Triclinic Pt4SnGe3Se4 from first principles

Pt4SnGe3Se4 was built from PtSnSe (Pca21) by replacing 75% of the Sn by Ge in an ordered pattern.

How was it computed?
Structure relaxed by HSE06 in the program VASP. Relaxed separately: r2SCAN (VASP) and the machine-learned potential PET-OMat-S.

Computing times, on virtual CPUs of a shared Intel Xeon server
Method | k-points | One run
HSE06 (VASP) | 2×2×2 | 5.4 min on 12 CPUs
r2SCAN (VASP) | 4×4×4 | 4.4 min on 4 CPUs
rMS-RPBEl (VASP) | 4×4×4 | 6.1 min on 2 CPUs
r2SCAN0 (VASP) | 2×2×2 | 3.7 min on 8 CPUs
PET-OMat-S | n/a | under 1 s on 1 CPU
One run is the wall time to compute the 12-atom cell from scratch, at fixed geometry with those k-points, plus any analysis of its bands, orbitals and charges, which differs between methods. Semilocal runs correct the energies, forces and stresses of HSE06 (VASP) for a coarse k-mesh, and a single run's time leaves them out.

Spin-orbit coupling is left out of the properties listed below, though the crystal holds Pt. The HSE06 k-mesh is coarse, which can put its gap about 0.1 eV off.

Where are the atoms?
Triclinic, P1 (No. 1), with a = 6.065 Å, b = 6.094 Å, c = 6.138 Å, α = 90.9°, β = 90.9°, γ = 90.8°
Se (0.623, 0.124, 0.871), (0.113, 0.886, 0.135), (0.117, 0.384, 0.864), (0.617, 0.618, 0.139)
Ge (0.884, 0.120, 0.375), (0.385, 0.381, 0.372), (0.881, 0.614, 0.628)
Sn (0.378, 0.877, 0.620)
Pt (0.991, 0.994, 0.744), (0.507, 0.013, 0.246), (0.508, 0.496, 0.745), (0.005, 0.492, 0.260)

What does the calculation predict?
Property | HSE06 | r2SCAN | PET-OMat-S
Band gap (eV) | 0.76 | 0.45 | n/a
Formation energy (eV/atom) | −0.677 | −0.610 | −0.540
Volume per atom (Å³) | 18.90 | 19.21 | 19.63
Bulk modulus (GPa) | n/a | n/a | 109
Harmonic-mean electron mass (m_e) | n/a | 0.173 | n/a

In HSE06 the gap is indirect. r2SCAN0 typically makes a semiconductor's gap 0.7 eV too wide. The hybrid r2SCAN0 in the program VASP disagrees on the band gap, giving 1.68 eV.

What is known of its stability?
At 0 K, PET-OMat-S finds no imaginary vibration at the zone centre. Its HSE06 energy of mixing from PtSnSe and PtGeSe in the Pca21 structure is +18 meV/atom.